Relaxed structures: Ba4Ag3Ga

One point defect at a time was put into Ba4Ag3Ga: Ba vacancy (next to 3 Ag and 4 Ga); Ba vacancy (next to 5 Ag and 2 Ga). The perfect cell has 32 atoms. Its lattice was held, and the atoms relaxed.

Ba4Ag3Ga (Pmm2), relaxed in r2SCAN+D3(BJ)-ATM+SOC:
{"group": "Pmm2", "cell": {"a": 4.719, "b": 4.917, "c": 12.186}, "sites": [["Ag", "1a", 0, 0, 0.2974], ["Ag", "1b", 0, 0.5, 0.4253], ["Ag", "1c", 0.5, 0, 0.8056], ["Ba", "1a", 0, 0, 0.0006], ["Ba", "1b", 0, 0.5, 0.722], ["Ba", "1c", 0.5, 0, 0.5005], ["Ba", "1d", 0.5, 0.5, 0.2176], ["Ga", "1d", 0.5, 0.5, 0.9218]]}

A neutral Ba vacancy (next to 3 Ag and 4 Ga) in Ba4Ag3Ga (Pmm2), 32-atom cell, relaxed in r2SCAN:
{"group": "Fmm2", "cell": {"a": 9.902, "b": 19.032, "c": 24.588}, "sites": [["Ag", "4a", 0, 0, 0.3445], ["Ag", "4a", 0, 0, 0.8548], ["Ag", "8b", 0.25, 0.25, 0.2907], ["Ag", "8c", 0, 0.1237, 0.0978], ["Ag", "8c", 0, 0.1259, 0.5879], ["Ag", "8c", 0, 0.2496, 0.8521], ["Ag", "8d", 0.2462, 0, 0.787], ["Ba", "4a", 0, 0, 0.0018], ["Ba", "8b", 0.25, 0.25, 0.1408], ["Ba", "8c", 0, 0.1237, 0.2488], ["Ba", "8c", 0, 0.1238, 0.7533], ["Ba", "8c", 0, 0.2475, 0.9983], ["Ba", "8d", 0.2343, 0, 0.632], ["Ba", "16e", 0.2398, 0.1209, 0.3948], ["Ga", "16e", 0.2494, 0.1313, 0.0403]]}

A neutral Ba vacancy (next to 3 Ag and 4 Ga) in Ba4Ag3Ga (Pmm2), 32-atom cell, relaxed in PBEsol:
{"group": "Fmm2", "cell": {"a": 9.695, "b": 18.585, "c": 24.202}, "sites": [["Ag", "4a", 0, 0, 0.3447], ["Ag", "4a", 0, 0, 0.854], ["Ag", "8b", 0.25, 0.25, 0.2901], ["Ag", "8c", 0, 0.1235, 0.0984], ["Ag", "8c", 0, 0.1255, 0.5896], ["Ag", "8c", 0, 0.2489, 0.8522], ["Ag", "8d", 0.2461, 0, 0.7867], ["Ba", "4a", 0, 0, 0.0012], ["Ba", "8b", 0.25, 0.25, 0.1414], ["Ba", "8c", 0, 0.1242, 0.7519], ["Ba", "8c", 0, 0.1245, 0.2488], ["Ba", "8c", 0, 0.2472, 0.9978], ["Ba", "8d", 0.2372, 0, 0.6345], ["Ba", "16e", 0.2405, 0.1213, 0.3938], ["Ga", "16e", 0.2496, 0.1302, 0.5402]]}

A neutral Ba vacancy (next to 5 Ag and 2 Ga) in Ba4Ag3Ga (Pmm2), 32-atom cell, relaxed in r2SCAN:
{"group": "Fmm2", "cell": {"a": 9.902, "b": 19.032, "c": 24.588}, "sites": [["Ag", "4a", 0, 0, 0.0454], ["Ag", "4a", 0, 0, 0.5339], ["Ag", "8b", 0.25, 0.25, 0.0975], ["Ag", "8c", 0, 0.2486, 0.536], ["Ag", "8d", 0.2457, 0, 0.601], ["Ag", "16e", 0.2491, 0.1294, 0.8462], ["Ba", "4a", 0, 0, 0.3878], ["Ba", "8b", 0.25, 0.25, 0.2494], ["Ba", "8c", 0, 0.1239, 0.6377], ["Ba", "8c", 0, 0.1249, 0.1421], ["Ba", "8c", 0, 0.2444, 0.3905], ["Ba", "8d", 0.2405, 0, 0.7563], ["Ba", "16e", 0.2392, 0.1217, 0.9954], ["Ga", "8c", 0, 0.1234, 0.2888], ["Ga", "8c", 0, 0.1269, 0.7981]]}

A neutral Ba vacancy (next to 5 Ag and 2 Ga) in Ba4Ag3Ga (Pmm2), 32-atom cell, relaxed in PBEsol:
{"group": "Fmm2", "cell": {"a": 9.695, "b": 18.585, "c": 24.202}, "sites": [["Ag", "4a", 0, 0, 0.0341], ["Ag", "4a", 0, 0, 0.5444], ["Ag", "8b", 0.25, 0.25, 0.0978], ["Ag", "8c", 0, 0.248, 0.0355], ["Ag", "8d", 0.2455, 0, 0.1008], ["Ag", "16e", 0.2491, 0.1282, 0.8469], ["Ba", "4a", 0, 0, 0.8886], ["Ba", "8b", 0.25, 0.25, 0.2494], ["Ba", "8c", 0, 0.1241, 0.138], ["Ba", "8c", 0, 0.1255, 0.6411], ["Ba", "8c", 0, 0.2449, 0.891], ["Ba", "8d", 0.244, 0, 0.2536], ["Ba", "16e", 0.2399, 0.1219, 0.4954], ["Ga", "8c", 0, 0.1219, 0.3004], ["Ga", "8c", 0, 0.1235, 0.7885]]}

A neutral Ba vacancy (next to 5 Ag and 2 Ga) in Ba4Ag3Ga (Pmm2), 32-atom cell, relaxed in r2SCAN+D3(BJ)-ATM+SOC:
{"group": "Fmm2", "cell": {"a": 9.835, "b": 18.878, "c": 24.373}, "sites": [["Ag", "4a", 0, 0, 0.0337], ["Ag", "4a", 0, 0, 0.5447], ["Ag", "8b", 0.25, 0.25, 0.0977], ["Ag", "8c", 0, 0.2482, 0.0358], ["Ag", "8d", 0.2458, 0, 0.1013], ["Ag", "16e", 0.2492, 0.129, 0.3467], ["Ba", "4a", 0, 0, 0.8882], ["Ba", "8b", 0.25, 0.25, 0.2491], ["Ba", "8c", 0, 0.1239, 0.1383], ["Ba", "8c", 0, 0.125, 0.6422], ["Ba", "8c", 0, 0.2448, 0.891], ["Ba", "8d", 0.2417, 0, 0.2555], ["Ba", "16e", 0.2388, 0.1215, 0.4948], ["Ga", "8c", 0, 0.1238, 0.7887], ["Ga", "8c", 0, 0.1253, 0.2985]]}
